Relaxed structures: TaZrN2

Hydrostatic pressure was applied to TaZrN2. The atoms and the lattice relaxed at each pressure.

TaZrN2 (P3m1), at 1.5 GPa, relaxed in PBE (VASP):
{"group": "P3m1", "cell": {"a": 3.309, "c": 5.966}, "sites": [["N", "1a", 0, 0, 0.8767], ["N", "1c", "2/3", "1/3", 0.3503], ["Ta", "1c", "2/3", "1/3", 0.0188], ["Zr", "1a", 0, 0, 0.5242]]}

TaZrN2 (P3m1), at 3 GPa, relaxed in PBE (VASP):
{"group": "P3m1", "cell": {"a": 3.297, "c": 5.965}, "sites": [["N", "1a", 0, 0, 0.8758], ["N", "1c", "2/3", "1/3", 0.3506], ["Ta", "1c", "2/3", "1/3", 0.0194], ["Zr", "1a", 0, 0, 0.5242]]}

TaZrN2 (P3m1), at 4.5 GPa, relaxed in PBE (VASP):
{"group": "P3m1", "cell": {"a": 3.285, "c": 5.963}, "sites": [["N", "1a", 0, 0, 0.875], ["N", "1c", "2/3", "1/3", 0.3508], ["Ta", "1c", "2/3", "1/3", 0.02], ["Zr", "1a", 0, 0, 0.5242]]}

TaZrN2 (P3m1), at 6 GPa, relaxed in PBE (VASP):
{"group": "P3m1", "cell": {"a": 3.273, "c": 5.962}, "sites": [["N", "1a", 0, 0, 0.8743], ["N", "1c", "2/3", "1/3", 0.3509], ["Ta", "1c", "2/3", "1/3", 0.0205], ["Zr", "1a", 0, 0, 0.5243]]}
